Crystal record: Mg4Nb2S9 (P63/m)

Mg4Nb2S9 was derived from Ba4Nb2O9 (P63/m) by replacing Ba by Mg, then replacing O by S.

How was it computed?
Structure relaxed by HSE06 in the program VASP. Also run on that structure: G0W0@r2SCAN (VASP). Relaxed separately: r2SCAN (VASP).

Computing times, on virtual CPUs of a shared AMD EPYC server
Method | k-points | One run
HSE06 (VASP) | 3×3×1 | 21 min on 16 CPUs
r2SCAN (VASP) | 4×4×1 | 3.9 min on 8 CPUs
TM (VASP) | 4×4×1 | 10 min on 16 CPUs
LAK (VASP) | 4×4×1 | 42 min on 2 CPUs
r2SCANh (VASP) | 2×2×1 | 6.4 min on 8 CPUs
G0W0@r2SCAN (VASP) | 2×2×1 | 20 min on 16 CPUs
One run is the wall time to compute the 30-atom cell from scratch, at fixed geometry with those k-points, plus any analysis of its bands, orbitals and charges, which differs between methods. Semilocal runs correct the energies, forces and stresses of HSE06 (VASP) for a coarse k-mesh, and a single run's time leaves them out.

A machine-learned potential finds that this structure, once disturbed, distorts and gains at least 21 meV per atom. The G0W0@r2SCAN gap is rough, as its basis and k-mesh aren't fully converged. The formation energy's elemental references include the S8 molecule. The HSE06 k-mesh is coarse, which can put its gap about 0.05 eV off.

What does the calculation predict?
Method | Band gap (eV) | Formation energy (eV/atom) | Volume per atom (Å³) | Harmonic-mean hole mass (m_e)
HSE06 | 2.43 | −1.185 | 20.49 | n/a
G0W0@r2SCAN | 2.74 | n/a | n/a | n/a
r2SCAN | 1.86 | −1.298 | 20.60 | 0.62

In HSE06 the gap is nearly direct; the valence edge is mainly S p.

What is known of its stability?
At 0 K, the machine-learned potential MACE-MPA-0+D3(BJ) finds it unstable, with imaginary vibration at the zone centre (down to 151i cm⁻¹).

Where are the atoms?
data_Mg4Nb2S9
_symmetry_space_group_name_H-M 'P63/m'
_symmetry_Int_Tables_number 176
_cell_length_a 6.35
_cell_length_b 6.35
_cell_length_c 17.602
_cell_angle_alpha 90
_cell_angle_beta 90
_cell_angle_gamma 120
loop_
_atom_site_label
_atom_site_fract_x
_atom_site_fract_y
_atom_site_fract_z
S1 0.3857 0.0175 0.25
S2 0.3382 0.324 0.0864
Nb1 0.6667 0.3333 0.1428
Mg1 0 0 0.25
Mg2 0 0 0
Mg3 0.3333 0.6667 0.1578

Nb has 6 S at 2.28 to 2.68 Å.